La8As2PNS3 (C2/m)

This crystal was derived from La8P3NS3 (R-3m) by replacing 66.7% of the P by As in an ordered pattern.

The geometry is from r2SCAN (VASP, 520 eV cutoff) under symmetry constraints. Values from PBEsol (Quantum ESPRESSO), the machine-learned potential PET-OMat-S and GAM (VASP) follow a separate relaxation.

Computing times, on virtual CPUs of a shared AMD EPYC server
Method | k-points | One run
r2SCAN (VASP) | 4×4×4 | not given
PBEsol (Quantum ESPRESSO) | 4×4×4 | 6.2 min on 8 CPUs
GAM (VASP) | 4×4×4 | not given
PET-OMat-S | n/a | under 1 s on 1 CPU
One run is the wall time to compute the 15-atom cell from scratch, at fixed geometry with those k-points, plus any analysis of its bands, orbitals and charges, which differs between methods.

The formation energy's elemental references include orthorhombic P and the S8 molecule. GAM is a nonseparable gradient functional of the Minnesota family, made for molecules, including those with transition metals. The density of states is a broadened average over interpolated bands, and can be 20% or more from the value at the Fermi level itself.

The crystal is monoclinic (C2/m). Its primitive cell in POSCAR format:
La8As2PNS3
1.0
0.0019 -6.8365 4.8783
-4.1889 -6.8206 -2.4184
4.2257 -6.8365 -2.4375
N As P S La
1 2 1 3 8
Direct
0 0 0
0 0 0.5
0.5 0 0
0 0.5 0
0.5 0.5 0
0 0.5 0.5
0.5 0 0.5
0.2484 0.2547 0.2484
0.7516 0.7453 0.7516
0.2262 0.771 0.2262
0.7738 0.229 0.7738
0.2251 0.2315 0.772
0.7749 0.7685 0.228
0.772 0.2315 0.2251
0.228 0.7685 0.7749

At 0 K, PET-OMat-S finds no imaginary vibration at the zone centre.

Method | Formation energy (eV/atom) | Volume per atom (Å³) | Bulk modulus (GPa) | Density of states within 0.4 eV of E_F (states/eV per atom)
r2SCAN | −1.890 | 28.00 | n/a | 0.61
PBEsol | −1.669 | 26.99 | n/a | 0.61
PET-OMat-S | −1.661 | 27.90 | 65 | n/a
GAM | n/a | 29.02 | n/a | 1.13

It has no band gap in r2SCAN, and the states at the Fermi level are mainly La d.